Orthorhombic InTlAl3Sb5 from first principles

InTlAl3Sb5 was derived from InGaAl3Sb5 (Imm2; itself made from AlSb by substitution) by replacing Ga by Tl.

How was it computed?
Structure relaxed by r2SCAN in our DFT code. Also run on that structure: the hybrid HSE06 (VASP). Relaxed separately: PBEsol (our DFT code).

Computing times, on virtual CPUs of a shared AMD EPYC server
Method | k-points | One run
r2SCAN (our DFT code) | 6×6×6 | 2.5 min on 1 CPU
PBEsol (our DFT code) | 6×6×6 | 88 s on 1 CPU
TM (VASP) | 6×6×6 | not given
r2SCAN+SOC (our DFT code) | 6×6×6 | 1.9 min on 4 CPUs
r2SCANh (VASP) | 3×3×3 | not given
HSE06 (VASP) | 3×3×3 | not given
One run is the wall time to compute the 10-atom cell from scratch, at fixed geometry with those k-points, plus any analysis of its bands, orbitals and charges, which differs between methods.

Spin-orbit coupling is left out of the properties listed below, though the crystal holds Sb and Tl.

Where are the atoms?
data_InTlAl3Sb5
_symmetry_space_group_name_H-M 'Imm2'
_symmetry_Int_Tables_number 44
_cell_length_a 4.487
_cell_length_b 4.487
_cell_length_c 31.765
_cell_angle_alpha 90
_cell_angle_beta 90
_cell_angle_gamma 90
loop_
_atom_site_label
_atom_site_fract_x
_atom_site_fract_y
_atom_site_fract_z
Al1 0 0 0.4011
Al2 0 0 0.1967
Al3 0 0 0.6018
Tl1 0 0 0.7989
In1 0 0 0.0015
Sb1 0 0.5 0.448
Sb2 0.5 0 0.3545
Sb3 0 0.5 0.2432
Sb4 0.5 0 0.1492
Sb5 0 0.5 0.0551

Al has 4 Sb at 2.69 to 2.70 Å; Tl has 4 Sb at 2.86 Å; In has 4 Sb at 2.82 Å.

What does the calculation predict?
Property | Method and value
Band gap (eV) | r2SCAN gives 0.60, HSE06 gives 0.86, PBEsol gives 0.24
Formation energy (eV/atom) | r2SCAN gives −0.176, PBEsol gives −0.037
Volume per atom (Å³) | r2SCAN gives 31.97, PBEsol gives 31.56
Bulk modulus (GPa) | PBEsol gives 47
Harmonic-mean electron mass (m_e) | r2SCAN gives 0.048
Harmonic-mean hole mass (m_e) | r2SCAN gives 0.10

In r2SCAN the gap is direct; the valence edge is mainly Sb p.

What is known of its stability?
At 0 K, r2SCAN finds no imaginary vibration at the zone centre.